Relaxed structures: GaAlSeS

Sheets with different numbers of (0001) layers were taken from layered GaAlSeS, stacked as in the bulk. Indices refer to the conventional cell of the ordered crystal (P-3m1). Each sheet stands free in vacuum, and its atoms and in-plane lattice relaxed.

A sheet of GaAlSeS (P-3m1), 1 layer, relaxed in HSE06+D3 (VASP):
4
Lattice="3.6525 0 0 -1.8262 3.1632 0 0 0 17.7651" pbc="T T F"
S 0 2.109 6.519
Ga 1.826 1.054 7.563
Al 1.826 1.054 10.069
Se 0 2.109 11.249

A sheet of GaAlSeS (P-3m1), 1 layer, relaxed in rVV10 (our DFT code):
4
Lattice="3.724 0 0 -1.862 3.2251 0 0 0 17.7651" pbc="T T F"
S 0 2.15 6.494
Ga 1.862 1.075 7.558
Al 1.862 1.075 10.078
Se 0 2.15 11.27

A sheet of GaAlSeS (P-3m1), 1 layer, relaxed in r2SCAN+D3(BJ) (our DFT code):
4
Lattice="3.6595 0 0 -1.8298 3.1692 0 0 0 17.7651" pbc="T T F"
S 0 2.113 6.527
Ga 1.83 1.056 7.57
Al 1.83 1.056 10.063
Se 0 2.113 11.24

A sheet of GaAlSeS (P-3m1), 1 layer, relaxed in LDA (CP2K):
4
Lattice="3.6132 0 0 -1.8066 3.1291 0 0 0 17.7651" pbc="T T F"
S 0 2.086 6.525
Ga 1.807 1.043 7.582
Al 1.807 1.043 10.049
Se 0 2.086 11.244

A sheet of GaAlSeS (P-3m1), 2 layers, relaxed in HSE06+D3 (VASP):
8
Lattice="3.6566 0 0 -1.8283 3.1667 0 0 0 25.8531" pbc="T T F"
S 0 2.111 6.423
Ga 1.828 1.056 7.465
Al 1.828 1.056 9.971
Se 0 2.111 11.147
Se 1.828 1.056 14.706
Al 0 2.111 15.882
Ga 0 2.111 18.388
S 1.828 1.056 19.43

A sheet of GaAlSeS (P-3m1), 2 layers, relaxed in rVV10 (our DFT code):
8
Lattice="3.7257 0 0 -1.8628 3.2265 0 0 0 25.8531" pbc="T T F"
S 0 2.151 6.488
Ga 1.863 1.076 7.552
Al 1.863 1.076 10.072
Se 0 2.151 11.264
Se 1.863 1.076 14.589
Al 0 2.151 15.781
Ga 0 2.151 18.301
S 1.863 1.076 19.365

A sheet of GaAlSeS (P-3m1), 2 layers, relaxed in r2SCAN+D3(BJ) (our DFT code):
8
Lattice="3.6583 0 0 -1.8291 3.1682 0 0 0 25.8531" pbc="T T F"
S 0 2.112 6.519
Ga 1.829 1.056 7.563
Al 1.829 1.056 10.054
Se 0 2.112 11.23
Se 1.829 1.056 14.623
Al 0 2.112 15.799
Ga 0 2.112 18.291
S 1.829 1.056 19.334

A sheet of GaAlSeS (P-3m1), 2 layers, relaxed in LDA (CP2K):
8
Lattice="3.6152 0 0 -1.8076 3.1309 0 0 0 25.8531" pbc="T T F"
S 0 2.087 6.578
Ga 1.808 1.044 7.634
Al 1.808 1.044 10.1
Se 0 2.087 11.296
Se 1.808 1.044 14.558
Al 0 2.087 15.754
Ga 0 2.087 18.219
S 1.808 1.044 19.275

A sheet of GaAlSeS (P-3m1), 4 layers, relaxed in HSE06+D3 (VASP):
16
Lattice="3.6568 0 0 -1.8284 3.1669 0 0 0 41.8102" pbc="T T F"
S 0 2.111 6.213
Ga 1.828 1.056 7.255
Al 1.828 1.056 9.761
Se 0 2.111 10.937
Se 1.828 1.056 14.503
Al 0 2.111 15.679
Ga 0 2.111 18.183
S 1.828 1.056 19.222
S 0 2.111 22.589
Ga 1.828 1.056 23.627
Al 1.828 1.056 26.131
Se 0 2.111 27.307
Se 1.828 1.056 30.873
Al 0 2.111 32.049
Ga 0 2.111 34.555
S 1.828 1.056 35.597

A sheet of GaAlSeS (P-3m1), 4 layers, relaxed in rVV10 (our DFT code):
16
Lattice="3.7297 0 0 -1.8648 3.23 0 0 0 41.8102" pbc="T T F"
S 0 2.153 6.563
Ga 1.865 1.077 7.625
Al 1.865 1.077 10.144
Se 0 2.153 11.334
Se 1.865 1.077 14.618
Al 0 2.153 15.806
Ga 0 2.153 18.322
S 1.865 1.077 19.381
S 0 2.153 22.43
Ga 1.865 1.077 23.488
Al 1.865 1.077 26.004
Se 0 2.153 27.193
Se 1.865 1.077 30.476
Al 0 2.153 31.666
Ga 0 2.153 34.185
S 1.865 1.077 35.247

A sheet of GaAlSeS (P-3m1), 4 layers, relaxed in r2SCAN+D3(BJ) (our DFT code):
16
Lattice="3.6587 0 0 -1.8293 3.1685 0 0 0 41.8102" pbc="T T F"
S 0 2.112 6.504
Ga 1.829 1.056 7.547
Al 1.829 1.056 10.039
Se 0 2.112 11.214
Se 1.829 1.056 14.605
Al 0 2.112 15.78
Ga 0 2.112 18.271
S 1.829 1.056 19.31
S 0 2.112 22.5
Ga 1.829 1.056 23.539
Al 1.829 1.056 26.03
Se 0 2.112 27.205
Se 1.829 1.056 30.596
Al 0 2.112 31.771
Ga 0 2.112 34.263
S 1.829 1.056 35.306

A sheet of GaAlSeS (P-3m1), 4 layers, relaxed in LDA (CP2K):
16
Lattice="3.6169 0 0 -1.8084 3.1323 0 0 0 41.8102" pbc="T T F"
S 0 2.088 6.67
Ga 1.808 1.044 7.725
Al 1.808 1.044 10.193
Se 0 2.088 11.39
Se 1.808 1.044 14.681
Al 0 2.088 15.877
Ga 0 2.088 18.346
S 1.808 1.044 19.402
S 0 2.088 22.408
Ga 1.808 1.044 23.464
Al 1.808 1.044 25.933
Se 0 2.088 27.13
Se 1.808 1.044 30.421
Al 0 2.088 31.617
Ga 0 2.088 34.085
S 1.808 1.044 35.14
